Relaxed structures: Rb2NaErF6

In Rb2NaErF6, one Na atom in 4 was replaced by K, Cd or Pb. All runs used one cell of 40 atoms, in which the atoms and the lattice relaxed.

Rb2NaErF6 (Fm-3m), spin-polarized, relaxed in r2SCAN:
{"group": "Fm-3m", "cell": {"a": 8.797}, "sites": [["Er", "4b", 0, 0, 0.5], ["F", "24e", 0, 0, 0.2561], ["Na", "4a", 0, 0, 0], ["Rb", "8c", 0.25, 0.25, 0.25]]}

Rb2NaErF6 (Fm-3m), spin-polarized, relaxed in HISS:
{"group": "Fm-3m", "cell": {"a": 8.866}, "sites": [["Er", "4b", 0, 0, 0.5], ["F", "24e", 0, 0, 0.2577], ["Na", "4a", 0, 0, 0], ["Rb", "8c", 0.25, 0.25, 0.25]]}

Cd substituting for Na in Rb2NaErF6 (Fm-3m), 1 in 4, spin-polarized, relaxed in PBEsol:
{"group": "Pm-3m", "cell": {"a": 8.864}, "sites": [["Cd", "1a", 0, 0, 0], ["Er", "1b", 0.5, 0.5, 0.5], ["Er", "3d", 0, 0, 0.5], ["F", "6e", 0, 0, 0.2497], ["F", "6f", 0.2549, 0.5, 0.5], ["F", "12h", 0, 0.2439, 0.5], ["Na", "3c", 0, 0.5, 0.5], ["Rb", "8g", 0.2578, 0.2578, 0.2578]]}
